Relaxed structures: AgAuPdSn

Films of AgAuPdSn with (11-20) faces were cut to different thicknesses. Each has the bulk's composition, and bare surfaces. The in-plane lattice was held at the bulk's, and all atoms relaxed.

AgAuPdSn (P3m1), relaxed in r2SCAN:
{"group": "P3m1", "cell": {"a": 3.147, "c": 8.703}, "sites": [["Ag", "1b", "1/3", "2/3", 0.7447], ["Au", "1a", 0, 0, 0.4932], ["Pd", "1b", "1/3", "2/3", 0.245], ["Sn", "1a", 0, 0, 0.0171]]}

AgAuPdSn (P3m1), relaxed in PBEsol:
{"group": "P3m1", "cell": {"a": 3.081, "c": 8.739}, "sites": [["Ag", "1b", "1/3", "2/3", 0.7456], ["Au", "1a", 0, 0, 0.494], ["Pd", "1b", "1/3", "2/3", 0.2456], ["Sn", "1a", 0, 0, 0.0148]]}

The (11-20) surface of AgAuPdSn (P3m1), 4.6 Å film, relaxed in r2SCAN:
12
Lattice="8.7022 0 0 0 5.4517 0 0 0 16.0812" pbc="T T F"
Sn 8.521 2.642 6.223
Au 4.421 2.726 6.638
Pd 6.543 0.981 6.699
Ag 2.225 1.071 6.656
Pd 6.739 3.543 8.041
Ag 2.108 3.652 8.041
Au 4.397 5.262 8.041
Sn 8.604 5.414 8.041
Pd 6.543 0.981 9.382
Ag 2.225 1.071 9.425
Au 4.421 2.726 9.444
Sn 8.521 2.642 9.859

The (11-20) surface of AgAuPdSn (P3m1), 4.6 Å film, relaxed in PBEsol:
12
Lattice="8.7388 0 0 0 5.3365 0 0 0 16.0812" pbc="T T F"
Sn 8.559 2.606 6.248
Pd 6.584 0.939 6.712
Ag 2.215 1.048 6.671
Au 4.443 2.636 6.668
Pd 6.728 3.492 8.041
Ag 2.135 3.589 8.041
Au 4.413 5.18 8.041
Sn 8.663 5.299 8.041
Pd 6.584 0.939 9.369
Ag 2.215 1.048 9.41
Au 4.443 2.636 9.413
Sn 8.559 2.606 9.833

The (11-20) surface of AgAuPdSn (P3m1), 6.2 Å film, relaxed in r2SCAN:
16
Lattice="8.7022 0 0 0 5.4517 0 0 0 17.6218" pbc="T T F"
Sn 8.534 2.771 6.177
Pd 6.592 1.12 6.613
Ag 2.139 1.104 6.794
Au 4.396 2.476 7.263
Au 4.454 5.17 7.442
Sn 8.569 0.004 7.794
Ag 2.066 3.757 7.94
Pd 6.762 3.586 8.11
Pd 6.762 0.86 9.512
Ag 2.066 1.031 9.682
Sn 8.569 2.73 9.828
Au 4.454 2.444 10.18
Au 4.396 5.202 10.359
Ag 2.139 3.83 10.827
Pd 6.592 3.846 11.009
Sn 8.534 0.045 11.445

The (11-20) surface of AgAuPdSn (P3m1), 6.2 Å film, relaxed in PBEsol:
16
Lattice="8.7388 0 0 0 5.3365 0 0 0 17.6218" pbc="T T F"
Sn 8.576 2.69 6.227
Pd 6.62 1.059 6.688
Ag 2.153 1.068 6.813
Au 4.415 2.46 7.172
Au 4.457 5.106 7.587
Sn 8.634 5.332 7.857
Ag 2.093 3.663 7.957
Pd 6.744 3.525 8.11
Pd 6.744 0.857 9.512
Ag 2.093 0.995 9.665
Sn 8.634 2.664 9.765
Au 4.457 2.438 10.035
Au 4.415 5.128 10.45
Ag 2.153 3.736 10.809
Pd 6.62 3.728 10.934
Sn 8.576 0.022 11.395

The (11-20) surface of AgAuPdSn (P3m1), 7.7 Å film, relaxed in r2SCAN:
20
Lattice="8.7022 0 0 0 5.4517 0 0 0 19.1625" pbc="T T F"
Sn 8.419 2.65 6.112
Ag 2.265 1.161 6.77
Au 4.37 2.899 6.758
Pd 6.415 1.127 6.855
Sn 8.614 5.361 7.533
Pd 6.688 3.638 8.044
Ag 2.131 3.661 8.141
Au 4.393 5.325 8.154
Pd 6.952 0.636 9.581
Ag 2.065 0.811 9.581
Au 4.577 2.395 9.581
Sn 8.594 2.666 9.581
Ag 2.131 3.661 11.021
Au 4.393 5.325 11.008
Pd 6.688 3.638 11.119
Sn 8.614 5.361 11.629
Pd 6.415 1.127 12.307
Ag 2.265 1.161 12.392
Au 4.37 2.899 12.405
Sn 8.419 2.65 13.05

The (11-20) surface of AgAuPdSn (P3m1), 7.7 Å film, relaxed in PBEsol:
20
Lattice="8.7388 0 0 0 5.3365 0 0 0 19.1625" pbc="T T F"
Sn 8.476 2.602 6.18
Ag 2.24 1.112 6.801
Au 4.397 2.744 6.832
Pd 6.482 1.053 6.852
Sn 8.665 5.258 7.669
Ag 2.15 3.601 8.137
Pd 6.699 3.556 8.072
Au 4.416 5.234 8.152
Pd 6.872 0.695 9.581
Ag 2.119 0.831 9.581
Au 4.531 2.462 9.581
Sn 8.66 2.614 9.581
Ag 2.15 3.601 11.025
Au 4.416 5.234 11.011
Pd 6.699 3.556 11.091
Sn 8.665 5.258 11.494
Pd 6.482 1.053 12.31
Au 4.397 2.744 12.33
Ag 2.24 1.112 12.362
Sn 8.476 2.602 12.983

The (11-20) surface of AgAuPdSn (P3m1), 9.2 Å film, relaxed in r2SCAN:
24
Lattice="8.7022 0 0 0 5.4517 0 0 0 20.7031" pbc="T T F"
Sn 8.384 2.706 5.955
Pd 6.299 1.26 6.561
Ag 2.053 1.292 7.029
Au 4.268 2.873 7.123
Sn 8.368 5.368 7.205
Ag 1.949 3.998 7.923
Au 4.388 0.011 8.037
Pd 6.706 3.537 8.195
Pd 6.95 0.648 9.351
Sn 0.05 2.555 9.521
Ag 2.371 0.749 9.902
Au 4.779 2.26 9.904
Ag 2.371 3.474 10.801
Au 4.779 4.986 10.799
Sn 0.05 5.281 11.182
Pd 6.95 3.374 11.352
Pd 6.706 0.811 12.508
Au 4.388 2.737 12.666
Ag 1.949 1.272 12.78
Sn 8.368 2.643 13.499
Au 4.268 0.147 13.58
Ag 2.053 4.018 13.674
Pd 6.299 3.986 14.143
Sn 8.384 5.432 14.748

The (11-20) surface of AgAuPdSn (P3m1), 9.2 Å film, relaxed in PBEsol:
24
Lattice="8.7388 0 0 0 5.3365 0 0 0 20.7031" pbc="T T F"
Sn 8.402 2.632 6.04
Pd 6.38 1.118 6.703
Ag 2.125 1.207 7.007
Au 4.329 2.764 7.023
Sn 8.518 5.267 7.456
Ag 2.048 3.816 8.018
Au 4.413 5.29 8.134
Pd 6.696 3.502 8.165
Pd 6.888 0.701 9.464
Sn 0.021 2.552 9.504
Ag 2.309 0.797 9.825
Au 4.674 2.374 9.786
Ag 2.309 3.465 10.878
Au 4.674 5.042 10.918
Pd 6.888 3.369 11.239
Sn 0.021 5.22 11.199
Pd 6.696 0.834 12.538
Au 4.413 2.622 12.569
Ag 2.048 1.148 12.685
Sn 8.518 2.599 13.247
Au 4.329 0.096 13.68
Ag 2.125 3.875 13.697
Pd 6.38 3.786 14
Sn 8.402 5.3 14.664
